Relaxed structures: NbRu2Al

The amount of Ga in NbRu2Al was varied, by putting it in place of one Al atom in cells of 32 and 16 atoms. In each cell the atoms and the lattice relaxed.

NbRu2Al (P4/mmm), relaxed in RPBE (ABINIT):
{"group": "P4/mmm", "cell": {"a": 3.13, "c": 6.137}, "sites": [["Al", "1a", 0, 0, 0], ["Nb", "1b", 0, 0, 0.5], ["Ru", "2h", 0.5, 0.5, 0.2447]]}

Ga substituting for Al in NbRu2Al (P4/mmm), 12.5% Ga, relaxed in LDA (Quantum ESPRESSO):
{"group": "I4/mmm", "cell": {"a": 8.668, "c": 12.002}, "sites": [["Al", "2b", 0, 0, 0.5], ["Al", "4c", 0, 0.5, 0], ["Al", "8h", 0.2488, 0.2488, 0.5], ["Ga", "2a", 0, 0, 0], ["Nb", "4d", 0, 0.5, 0.25], ["Nb", "4e", 0, 0, 0.2488], ["Nb", "8f", 0.25, 0.25, 0.25], ["Ru", "16n", 0, 0.2496, 0.3779], ["Ru", "16n", 0, 0.2507, 0.1217]]}

Ga substituting for Al in NbRu2Al (P4/mmm), 25% Ga, relaxed in LDA (Quantum ESPRESSO):
{"group": "I4/mmm", "cell": {"a": 6.135, "c": 11.984}, "sites": [["Al", "2b", 0, 0, 0.5], ["Al", "4c", 0, 0.5, 0], ["Ga", "2a", 0, 0, 0], ["Nb", "4d", 0, 0.5, 0.25], ["Nb", "4e", 0, 0, 0.2493], ["Ru", "16m", 0.2494, 0.2494, 0.3782]]}

Ga substituting for Al in NbRu2Al (P4/mmm), 25% Ga, relaxed in RPBE (ABINIT):
{"group": "I4/mmm", "cell": {"a": 6.273, "c": 12.25}, "sites": [["Al", "2b", 0, 0, 0.5], ["Al", "4c", 0, 0.5, 0], ["Ga", "2a", 0, 0, 0], ["Nb", "4d", 0, 0.5, 0.25], ["Nb", "4e", 0, 0, 0.2495], ["Ru", "16m", 0.249, 0.249, 0.3776]]}

Ga substituting for Al in NbRu2Al (P4/mmm), 25% Ga, relaxed in r2SCAN (VASP):
{"group": "I4/mmm", "cell": {"a": 6.212, "c": 12.117}, "sites": [["Al", "2b", 0, 0, 0.5], ["Al", "4c", 0, 0.5, 0], ["Ga", "2a", 0, 0, 0], ["Nb", "4d", 0, 0.5, 0.25], ["Nb", "4e", 0, 0, 0.2493], ["Ru", "16m", 0.2492, 0.2492, 0.3777]]}
